Relaxed structures: ZrPd2In

In ZrPd2In, every In atom was replaced by Mg, Zn or Sn. Each began in the structure of ZrPd2In, and the atoms and the lattice relaxed within its symmetry.

ZrPd2In (P63/mmc), relaxed in PBEsol (our DFT code):
{"group": "P6_3/mmc", "cell": {"a": 4.472, "c": 8.395}, "sites": [["In", "2a", 0, 0, 0], ["Pd", "4f", "1/3", "2/3", 0.5883], ["Zr", "2c", "1/3", "2/3", 0.25]]}

ZrPd2In (P63/mmc), relaxed in optB86b-vdW (VASP):
{"group": "P6_3/mmc", "cell": {"a": 4.5, "c": 8.446}, "sites": [["In", "2a", 0, 0, 0], ["Pd", "4f", "1/3", "2/3", 0.5889], ["Zr", "2c", "1/3", "2/3", 0.25]]}

ZrPd2In (P63/mmc), relaxed in GAM (VASP):
{"group": "P6_3/mmc", "cell": {"a": 4.626, "c": 8.422}, "sites": [["In", "2a", 0, 0, 0], ["Pd", "4f", "1/3", "2/3", 0.5855], ["Zr", "2c", "1/3", "2/3", 0.25]]}

ZrPd2In (P63/mmc), relaxed in r2SCAN+rVV10 (our DFT code):
{"group": "P6_3/mmc", "cell": {"a": 4.479, "c": 8.455}, "sites": [["In", "2a", 0, 0, 0], ["Pd", "4f", "1/3", "2/3", 0.5886], ["Zr", "2c", "1/3", "2/3", 0.25]]}

ZrPd2In (P63/mmc), relaxed in HSE06 (our DFT code):
{"group": "P6_3/mmc", "cell": {"a": 4.49, "c": 8.489}, "sites": [["In", "2a", 0, 0, 0], ["Pd", "4f", "1/3", "2/3", 0.5878], ["Zr", "2c", "1/3", "2/3", 0.25]]}

ZrPd2Mg (P63/mmc), relaxed in optB86b-vdW (VASP):
{"group": "P6_3/mmc", "cell": {"a": 4.388, "c": 8.534}, "sites": [["Mg", "2a", 0, 0, 0], ["Pd", "4f", "1/3", "2/3", 0.5892], ["Zr", "2c", "1/3", "2/3", 0.25]]}

ZrPd2Mg (P63/mmc), relaxed in GAM (VASP):
{"group": "P6_3/mmc", "cell": {"a": 4.478, "c": 8.652}, "sites": [["Mg", "2a", 0, 0, 0], ["Pd", "4f", "1/3", "2/3", 0.5876], ["Zr", "2c", "1/3", "2/3", 0.25]]}

ZrPd2Mg (P63/mmc), relaxed in r2SCAN+rVV10 (our DFT code):
{"group": "P6_3/mmc", "cell": {"a": 4.373, "c": 8.544}, "sites": [["Mg", "2a", 0, 0, 0], ["Pd", "4f", "1/3", "2/3", 0.5893], ["Zr", "2c", "1/3", "2/3", 0.25]]}

ZrPd2Zn (P63/mmc), relaxed in optB86b-vdW (VASP):
{"group": "P6_3/mmc", "cell": {"a": 4.288, "c": 8.507}, "sites": [["Pd", "4f", "1/3", "2/3", 0.5878], ["Zn", "2a", 0, 0, 0], ["Zr", "2c", "1/3", "2/3", 0.25]]}

ZrPd2Zn (P63/mmc), relaxed in GAM (VASP):
{"group": "P6_3/mmc", "cell": {"a": 4.392, "c": 8.572}, "sites": [["Pd", "4f", "1/3", "2/3", 0.5857], ["Zn", "2a", 0, 0, 0], ["Zr", "2c", "1/3", "2/3", 0.25]]}

ZrPd2Zn (P63/mmc), relaxed in r2SCAN+rVV10 (our DFT code):
{"group": "P6_3/mmc", "cell": {"a": 4.263, "c": 8.516}, "sites": [["Pd", "4f", "1/3", "2/3", 0.5876], ["Zn", "2a", 0, 0, 0], ["Zr", "2c", "1/3", "2/3", 0.25]]}

ZrPd2Sn (P63/mmc), relaxed in PBEsol (our DFT code):
{"group": "P6_3/mmc", "cell": {"a": 4.455, "c": 8.454}, "sites": [["Pd", "4f", "1/3", "2/3", 0.5887], ["Sn", "2a", 0, 0, 0], ["Zr", "2c", "1/3", "2/3", 0.25]]}

ZrPd2Sn (P63/mmc), relaxed in optB86b-vdW (VASP):
{"group": "P6_3/mmc", "cell": {"a": 4.481, "c": 8.506}, "sites": [["Pd", "4f", "1/3", "2/3", 0.5891], ["Sn", "2a", 0, 0, 0], ["Zr", "2c", "1/3", "2/3", 0.25]]}

ZrPd2Sn (P63/mmc), relaxed in GAM (VASP):
{"group": "P6_3/mmc", "cell": {"a": 4.581, "c": 8.46}, "sites": [["Pd", "4f", "1/3", "2/3", 0.5857], ["Sn", "2a", 0, 0, 0], ["Zr", "2c", "1/3", "2/3", 0.25]]}

ZrPd2Sn (P63/mmc), relaxed in r2SCAN+rVV10 (our DFT code):
{"group": "P6_3/mmc", "cell": {"a": 4.465, "c": 8.508}, "sites": [["Pd", "4f", "1/3", "2/3", 0.589], ["Sn", "2a", 0, 0, 0], ["Zr", "2c", "1/3", "2/3", 0.25]]}

ZrPd2Sn (P63/mmc), relaxed in HSE06 (our DFT code):
{"group": "P6_3/mmc", "cell": {"a": 4.478, "c": 8.494}, "sites": [["Pd", "4f", "1/3", "2/3", 0.5878], ["Sn", "2a", 0, 0, 0], ["Zr", "2c", "1/3", "2/3", 0.25]]}
